Sc4HfTiIr6 (C2/m)

This crystal was derived from Sc2HfIr3 (Cmmm) by replacing 50% of the Hf by Ti in an ordered pattern.

Structure relaxed by r2SCAN in a DFT program. Relaxed separately: the hybrid HSE06 and PBEsol.

Computing times, on virtual CPUs of a shared AMD EPYC server
Method | k-points | One run
r2SCAN | 7×7×5 | 3.4 min on 1 CPU
PBEsol | 7×7×5 | 85 s on 1 CPU
r2SCAN+SOC | 7×7×5 | 3.3 min on 12 CPUs
HSE06 | 7×7×5 | 71 s on 12 CPUs
PBEsol+DMFT (w2dynamics) | 6×6×6 | not given
One run is the wall time to compute the 12-atom cell from scratch, at fixed geometry with those k-points, plus any analysis of its bands, orbitals and charges, which differs between methods. DMFT's k-points and times are for primitive cells, which can have fewer atoms, and one run covers its bands and all the iterations of its loop.

HSE06 tends to make a metal's bands too wide and its moments too large, so a GGA is often nearer to measurement. The density of states is a broadened average over interpolated bands, and can be 20% or more from the value at the Fermi level itself.

data_Sc4HfTiIr6
_symmetry_space_group_name_H-M 'C2/m'
_symmetry_Int_Tables_number 12
_cell_length_a 8.817
_cell_length_b 6.813
_cell_length_c 6.939
_cell_angle_alpha 90
_cell_angle_beta 108.48
_cell_angle_gamma 90
loop_
_atom_site_label
_atom_site_fract_x
_atom_site_fract_y
_atom_site_fract_z
Sc1 0.1663 0 0.6663
Sc2 0.3339 0 0.3362
Ti1 0 0 0
Hf1 0 0.5 0
Ir1 0.25 0.25 0
Ir2 0.0813 0.2439 0.3248

Property | Method and value
Formation energy (eV/atom) | r2SCAN gives −1.063, HSE06 gives −1.148, PBEsol gives −0.941
Volume per atom (Å³) | r2SCAN gives 16.47, HSE06 gives 16.39, PBEsol gives 16.13
Bulk modulus (GPa) | PBEsol gives 195
Density of states within 0.4 eV of E_F (states/eV per atom) | r2SCAN gives 0.44, HSE06 gives 0.26, PBEsol gives 0.49
Shear modulus (GPa) | PBEsol gives 84
Debye temperature from elasticity (K) | PBEsol gives 330

It has no band gap in r2SCAN. It has none in HSE06 either. The machine-learned potential PET-OMAD-S disagrees on the shear modulus, giving 52 GPa. Dynamical mean-field theory (PBEsol+DMFT in w2dynamics; U = 3.7 eV and J = 0.57 eV on Ti d) describes the paramagnet at 600 K. Such results depend on U and J. The paramagnet is a Fermi liquid. It has a mass enhancement of 1.0 and no large unscreened d moment.

At 0 K, r2SCAN finds no imaginary vibration at the zone centre. Its r2SCAN energy of mixing from Sc2HfIr3 and Sc2TiIr3 in the Cmmm structure is +5 meV/atom.